Relaxed structures: La3IrO7

In La3IrO7, a fraction x of the La atoms was replaced by Y. Every composition used one cell of 22 atoms with 6 of these sites, and the atoms and the lattice relaxed.

La3IrO7 (Cmcm), spin-polarized, relaxed in r2SCAN:
{"group": "Cmcm", "cell": {"a": 11.256, "b": 7.448, "c": 7.616}, "sites": [["Ir", "4b", 0, 0.5, 0], ["La", "4a", 0, 0, 0], ["La", "8g", 0.2205, 0.3155, 0.25], ["O", "4c", 0, 0.4096, 0.25], ["O", "8g", 0.13, 0.0308, 0.25], ["O", "16h", 0.1249, 0.32, 0.5425]]}

La2YIrO7 (Ama2), spin-polarized, relaxed in PBEsol:
{"group": "Ama2", "cell": {"a": 7.531, "b": 7.399, "c": 10.759}, "sites": [["Ir", "4a", 0, 0, 0.5034], ["La", "4a", 0, 0, 0.9944], ["La", "4b", 0.25, 0.1905, 0.2768], ["O", "4b", 0.25, 0.0841, 0.5113], ["O", "4b", 0.25, 0.4689, 0.6273], ["O", "4b", 0.25, 0.4806, 0.3565], ["O", "8c", 0.029, 0.3106, 0.1293], ["O", "8c", 0.0465, 0.3166, 0.874], ["Y", "4b", 0.25, 0.2059, 0.7236]]}

LaY2IrO7 (Cmcm), spin-polarized, relaxed in PBEsol:
{"group": "Cmcm", "cell": {"a": 10.499, "b": 7.36, "c": 7.441}, "sites": [["Ir", "4b", 0, 0.5, 0], ["La", "4a", 0, 0, 0], ["O", "4c", 0, 0.408, 0.25], ["O", "8g", 0.1413, 0.0203, 0.25], ["O", "16h", 0.1301, 0.3119, 0.5348], ["Y", "8g", 0.2256, 0.2911, 0.25]]}

LaY5Ir2O14 (C2/m), spin-polarized, relaxed in PBEsol:
{"group": "C2/m", "cell": {"a": 7.314, "b": 10.437, "c": 7.367, "beta": 90.06}, "sites": [["Ir", "2b", 0, 0.5, 0], ["Ir", "2d", 0, 0.5, 0.5], ["La", "2a", 0, 0, 0], ["O", "4i", 0.0925, 0.5, 0.7501], ["O", "8j", 0.0208, 0.1371, 0.2619], ["O", "8j", 0.1891, 0.3689, 0.0355], ["O", "8j", 0.1909, 0.3719, 0.4632], ["Y", "2c", 0, 0, 0.5], ["Y", "8j", 0.2078, 0.2743, 0.7467]]}

Y3IrO7 (Cmcm), spin-polarized, unstable to distortion according to a learned potential, relaxed in PBEsol:
{"group": "Cmcm", "cell": {"a": 10.394, "b": 7.255, "c": 7.299}, "sites": [["Ir", "4b", 0, 0.5, 0], ["O", "4c", 0, 0.4099, 0.25], ["O", "8g", 0.1332, 0.0215, 0.25], ["O", "16h", 0.1286, 0.3067, 0.5366], ["Y", "4a", 0, 0, 0], ["Y", "8g", 0.2261, 0.2932, 0.25]]}
